Relaxed structures: MnFe2O4

In MnFe2O4, one Fe atom in 8 was replaced by Mg, Cr or Sn. All runs used one cell of 28 atoms, in which the atoms and the lattice relaxed.

MnFe2O4 (I41/amd), spin-polarized, relaxed in PBE (VASP):
{"group": "I4_1/amd", "origin": 2, "cell": {"a": 5.98, "c": 8.43}, "sites": [["Fe", "8d", 0, 0, 0.5], ["Mn", "4a", 0, 0.25, 0.875], ["O", "16h", 0, 0.0108, 0.2542]]}

MnFe2O4 (I41/amd), spin-polarized, relaxed in r2SCAN (VASP):
{"group": "I4_1/amd", "origin": 2, "cell": {"a": 5.982, "c": 8.447}, "sites": [["Fe", "8d", 0, 0, 0.5], ["Mn", "4a", 0, 0.25, 0.875], ["O", "16h", 0, 0.0184, 0.2588]]}

Cr substituting for Fe in MnFe2O4 (I41/amd), 1 in 8, spin-polarized, relaxed in r2SCAN (VASP) (doubtful):
{"group": "P2/m", "cell": {"a": 5.985, "b": 5.973, "c": 8.445, "beta": 90.16}, "sites": [["Cr", "1a", 0, 0, 0], ["Fe", "1d", 0.5, 0, 0], ["Fe", "1f", 0, 0.5, 0.5], ["Fe", "1h", 0.5, 0.5, 0.5], ["Fe", "4o", 0.251, 0.2499, 0.7496], ["Mn", "2m", 0.25, 0, 0.3735], ["Mn", "2n", 0.2462, 0.5, 0.1254], ["O", "2m", 0.0197, 0, 0.7631], ["O", "2m", 0.482, 0, 0.7588], ["O", "2n", 0.0199, 0.5, 0.7405], ["O", "2n", 0.4822, 0.5, 0.742], ["O", "4o", 0.2467, 0.2274, 0.9907], ["O", "4o", 0.25, 0.2679, 0.5088]]}

Sn substituting for Fe in MnFe2O4 (I41/amd), 1 in 8, spin-polarized, relaxed in PBE (VASP) (doubtful):
{"group": "P2/m", "cell": {"a": 6.076, "b": 6.01, "c": 8.493, "beta": 90.74}, "sites": [["Fe", "1d", 0.5, 0, 0], ["Fe", "1f", 0, 0.5, 0.5], ["Fe", "1h", 0.5, 0.5, 0.5], ["Fe", "4o", 0.2614, 0.2537, 0.7401], ["Mn", "2m", 0.2538, 0, 0.3725], ["Mn", "2n", 0.2472, 0.5, 0.1334], ["O", "2m", 0.0231, 0, 0.7541], ["O", "2m", 0.492, 0, 0.7701], ["O", "2n", 0.023, 0.5, 0.7484], ["O", "2n", 0.4879, 0.5, 0.7451], ["O", "4o", 0.2511, 0.2628, 0.5026], ["O", "4o", 0.2635, 0.225, 0.995], ["Sn", "1a", 0, 0, 0]]}

Sn substituting for Fe in MnFe2O4 (I41/amd), 1 in 8, spin-polarized, relaxed in r2SCAN (VASP) (doubtful):
{"group": "P2/m", "cell": {"a": 6.071, "b": 6.017, "c": 8.509, "beta": 90.56}, "sites": [["Fe", "1d", 0.5, 0, 0], ["Fe", "1f", 0, 0.5, 0.5], ["Fe", "1h", 0.5, 0.5, 0.5], ["Fe", "4o", 0.2609, 0.254, 0.7416], ["Mn", "2m", 0.2526, 0, 0.3759], ["Mn", "2n", 0.2425, 0.5, 0.1322], ["O", "2m", 0.0246, 0, 0.7583], ["O", "2m", 0.4832, 0, 0.7594], ["O", "2n", 0.028, 0.5, 0.7414], ["O", "2n", 0.4829, 0.5, 0.7434], ["O", "4o", 0.2499, 0.2704, 0.5064], ["O", "4o", 0.2524, 0.23, 0.9912], ["Sn", "1a", 0, 0, 0]]}
